Relaxed structures: Cs2InTlH6

In Cs2InTlH6, one Tl atom in 4 was replaced by Cd, Sn or Pb. All runs used one cell of 40 atoms, in which the atoms and the lattice relaxed.

Cs2InTlH6 (Fm-3m), relaxed in PBEsol (VASP) (doubtful: the k-mesh, or the interpolation on it, may be too coarse):
{"group": "Fm-3m", "cell": {"a": 8.852}, "sites": [["Cs", "8c", 0.25, 0.25, 0.25], ["H", "24e", 0, 0, 0.2247], ["In", "4a", 0, 0, 0], ["Tl", "4b", 0, 0, 0.5]]}

Cs2InTlH6 (Fm-3m), relaxed in MS2 (VASP):
{"group": "Fm-3m", "cell": {"a": 9.08}, "sites": [["Cs", "8c", 0.25, 0.25, 0.25], ["H", "24e", 0, 0, 0.2167], ["In", "4a", 0, 0, 0], ["Tl", "4b", 0, 0, 0.5]]}

Cd substituting for Tl in Cs2InTlH6 (Fm-3m), 1 in 4, relaxed in PBEsol (VASP) (doubtful: the k-mesh, or the interpolation on it, may be too coarse):
{"group": "R3m", "cell": {"a": 12.537, "c": 15.395}, "sites": [["Cd", "3a", 0, 0, 0.4862], ["Cs", "3a", 0, 0, 0.2523], ["Cs", "3a", 0, 0, 0.7575], ["Cs", "9b", 0.1678, 0.3357, 0.0792], ["Cs", "9b", 0.1701, 0.3402, 0.5799], ["H", "9b", 0.074, 0.1479, 0.9325], ["H", "9b", 0.0783, 0.1567, 0.4312], ["H", "9b", 0.1498, 0.0749, 0.0811], ["H", "9b", 0.1666, 0.0833, 0.5862], ["H", "18c", 0.0225, 0.261, 0.2588], ["H", "18c", 0.0933, 0.4059, 0.4038], ["In", "3a", 0, 0, 0.004], ["In", "9b", 0.1753, 0.3506, 0.324], ["Tl", "9b", 0.1682, 0.3363, 0.8309]]}

Cd substituting for Tl in Cs2InTlH6 (Fm-3m), 1 in 4, relaxed in MS2 (VASP):
{"group": "R3m", "cell": {"a": 12.789, "c": 15.711}, "sites": [["Cd", "3a", 0, 0, 0.4738], ["Cs", "3a", 0, 0, 0.2475], ["Cs", "3a", 0, 0, 0.7564], ["Cs", "9b", 0.1669, 0.3339, 0.0793], ["Cs", "9b", 0.1698, 0.3395, 0.5804], ["H", "9b", 0.0725, 0.1451, 0.9326], ["H", "9b", 0.0786, 0.1572, 0.434], ["H", "9b", 0.1468, 0.0734, 0.0786], ["H", "9b", 0.1754, 0.0877, 0.5887], ["H", "18c", 0.0238, 0.2593, 0.2617], ["H", "18c", 0.0941, 0.4013, 0.4028], ["In", "3a", 0, 0, 0.0041], ["In", "9b", 0.1747, 0.3495, 0.323], ["Tl", "9b", 0.1677, 0.3354, 0.8306]]}

Sn substituting for Tl in Cs2InTlH6 (Fm-3m), 1 in 4, relaxed in PBEsol (VASP) (doubtful: the k-mesh, or the interpolation on it, may be too coarse):
{"group": "R3m", "cell": {"a": 12.686, "c": 15.546}, "sites": [["Cs", "3a", 0, 0, 0.2372], ["Cs", "3a", 0, 0, 0.7412], ["Cs", "9b", 0.0027, 0.5013, 0.2517], ["Cs", "9b", 0.0095, 0.5048, 0.7501], ["H", "9b", 0.0687, 0.1374, 0.4206], ["H", "9b", 0.0748, 0.1497, 0.9124], ["H", "9b", 0.1467, 0.0733, 0.0593], ["H", "9b", 0.2013, 0.1007, 0.5931], ["H", "18c", 0.012, 0.2436, 0.2691], ["H", "18c", 0.0875, 0.3883, 0.4128], ["In", "3a", 0, 0, 0.9902], ["In", "9b", 0.0009, 0.5005, 0.998], ["Sn", "3a", 0, 0, 0.4919], ["Tl", "9b", 0.0013, 0.5006, 0.5017]]}

Sn substituting for Tl in Cs2InTlH6 (Fm-3m), 1 in 4, relaxed in MS2 (VASP):
{"group": "R3m", "cell": {"a": 12.919, "c": 15.781}, "sites": [["Cs", "3a", 0, 0, 0.2591], ["Cs", "3a", 0, 0, 0.7638], ["Cs", "9b", 0.1678, 0.3357, 0.0829], ["Cs", "9b", 0.1711, 0.3423, 0.585], ["H", "9b", 0.0721, 0.1442, 0.9398], ["H", "9b", 0.1021, 0.2041, 0.4075], ["H", "9b", 0.1346, 0.0673, 0.5798], ["H", "9b", 0.1465, 0.0732, 0.0845], ["H", "18c", 0.0366, 0.2823, 0.2573], ["H", "18c", 0.1043, 0.4229, 0.3984], ["In", "3a", 0, 0, 0.0098], ["In", "9b", 0.1672, 0.3345, 0.3376], ["Sn", "3a", 0, 0, 0.5111], ["Tl", "9b", 0.1669, 0.3337, 0.832]]}

Pb substituting for Tl in Cs2InTlH6 (Fm-3m), 1 in 4, relaxed in PBEsol (VASP) (doubtful: the k-mesh, or the interpolation on it, may be too coarse):
{"group": "R3m", "cell": {"a": 12.674, "c": 15.562}, "sites": [["Cs", "3a", 0, 0, 0.2376], ["Cs", "3a", 0, 0, 0.7444], ["Cs", "9b", 0.0002, 0.5001, 0.2517], ["Cs", "9b", 0.0096, 0.5048, 0.7495], ["H", "9b", 0.0733, 0.1467, 0.4154], ["H", "9b", 0.0748, 0.1496, 0.913], ["H", "9b", 0.1467, 0.0734, 0.0598], ["H", "9b", 0.2, 0.1, 0.5935], ["H", "18c", 0.0123, 0.246, 0.2673], ["H", "18c", 0.088, 0.3907, 0.4121], ["In", "3a", 0, 0, 0.9908], ["In", "9b", 0.0021, 0.5011, 0.9986], ["Pb", "3a", 0, 0, 0.4923], ["Tl", "9b", 0.0008, 0.5004, 0.5011]]}

Pb substituting for Tl in Cs2InTlH6 (Fm-3m), 1 in 4, relaxed in MS2 (VASP):
{"group": "R3m", "cell": {"a": 12.885, "c": 15.77}, "sites": [["Cs", "3a", 0, 0, 0.2379], ["Cs", "3a", 0, 0, 0.7456], ["Cs", "9b", 0.0085, 0.5043, 0.7486], ["Cs", "9b", 0.1669, 0.3339, 0.5846], ["H", "9b", 0.0723, 0.1446, 0.4157], ["H", "9b", 0.0731, 0.1462, 0.9182], ["H", "9b", 0.1447, 0.0723, 0.063], ["H", "9b", 0.2021, 0.101, 0.5939], ["H", "18c", 0.015, 0.246, 0.2665], ["H", "18c", 0.0879, 0.3866, 0.4092], ["In", "3a", 0, 0, 0.9932], ["In", "9b", 0.003, 0.5015, 0.9972], ["Pb", "3a", 0, 0, 0.4909], ["Tl", "9b", 0.0001, 0.5, 0.5013]]}
